Computed properties of Na4Ga4SSe7 (P3m1)

Na4Ga4SSe7 was modelled from In4Ga4SSe7 (P3m1; itself made from InSe by substitution) by replacing In by Na.

Method
Structure relaxed by r2SCAN+D3(BJ) in the program VASP.

Computing times, on virtual CPUs of a shared server
Method | k-points | One run
r2SCAN+D3(BJ) (VASP) | 9×9×1 | not given
r2SCAN+D3(BJ) (GPAW) | 9×9×1 | 13 min on 8 CPUs
r2SCAN (VASP) | 9×9×1 | not given
One run is the wall time to compute the 16-atom cell from scratch, at fixed geometry with those k-points, plus any analysis of its bands, orbitals and charges, which differs between methods.

A machine-learned potential finds that this structure, once disturbed, distorts and gains at least 405 meV per atom. The density of states is a broadened average over interpolated bands, and can be 20% or more from the value at the Fermi level itself. The formation energy's elemental references include the S8 molecule.

Structure
The crystal is trigonal (P3m1). Its primitive cell in POSCAR format:
Na4Ga4SSe7
1.0
3.77 0 0
-1.885 3.2649 0
0 0 33.3243
S Ga Se Na
1 4 7 4
Direct
0.3333 0.6667 0.4568
0.6667 0.3333 0.4257
0.3333 0.6667 0.0782
0.6667 0.3333 0.9217
0.3333 0.6667 0.5757
0.3333 0.6667 0.2801
0.6667 0.3333 0.0423
0.6667 0.3333 0.2234
0.3333 0.6667 0.7771
0.6667 0.3333 0.5401
0.6667 0.3333 0.7204
0.3333 0.6667 0.9576
0.3333 0.6667 0.1672
0.6667 0.3333 0.3364
0.3333 0.6667 0.6647
0.6667 0.3333 0.8329

Properties
Method | Formation energy (eV/atom) | Volume per atom (Å³) | Density of states within 0.4 eV of E_F (states/eV per atom)
r2SCAN+D3(BJ) | −0.193 | 25.64 | 0.81

It has no band gap in r2SCAN+D3(BJ), and the states at the Fermi level are mainly Se p.